Relaxed structures: RhCo2

The outermost plane of Co on both faces of a (001) film of RhCo2 was replaced by Fe, Ru or Pt. The film has 9 atoms in its cell. They relaxed, at the in-plane lattice that an earlier step gave it.

A (001) film of RhCo2, about 12 Å thick ({110} on the underlying cubic axes), spin-polarized, relaxed in PBEsol (VASP):
9
Lattice="3.5392 0 0 0 2.5806 0 0 0 23.3314" pbc="T T F"
Co 0 0 6.711
Rh 1.77 1.29 7.784
Co 0 0 9.153
Co 1.77 1.29 10.341
Rh 0 0 11.666
Co 1.77 1.29 12.99
Co 0 0 14.178
Rh 1.77 1.29 15.547
Co 0 0 16.62

A (001) film of RhCo2, about 12 Å thick ({110} on the underlying cubic axes), with Fe for the outermost Co, spin-polarized, relaxed in PBEsol (VASP):
9
Lattice="3.5392 0 0 0 2.5806 0 0 0 22.9752" pbc="T T F"
Fe 0 0 6.456
Rh 1.77 1.29 7.607
Co 0 0 8.973
Co 1.77 1.29 10.16
Rh 0 0 11.488
Co 1.77 1.29 12.815
Co 0 0 14.003
Rh 1.77 1.29 15.368
Fe 0 0 16.519

A (001) film of RhCo2, about 12 Å thick ({110} on the underlying cubic axes), with Ru for the outermost Co, spin-polarized, relaxed in PBEsol (VASP):
9
Lattice="3.5392 0 0 0 2.5806 0 0 0 22.9752" pbc="T T F"
Ru 0 0 6.409
Rh 1.77 1.29 7.629
Co 0 0 8.986
Co 1.77 1.29 10.158
Rh 0 0 11.488
Co 1.77 1.29 12.818
Co 0 0 13.99
Rh 1.77 1.29 15.346
Ru 0 0 16.566

A (001) film of RhCo2, about 12 Å thick ({110} on the underlying cubic axes), with Pt for the outermost Co, spin-polarized, relaxed in PBEsol (VASP):
9
Lattice="3.5392 0 0 0 2.5806 0 0 0 22.9752" pbc="T T F"
Pt 0 0 6.233
Rh 1.77 1.29 7.693
Co 0 0 8.947
Co 1.77 1.29 10.18
Rh 0 0 11.488
Co 1.77 1.29 12.795
Co 0 0 14.028
Rh 1.77 1.29 15.283
Pt 0 0 16.742
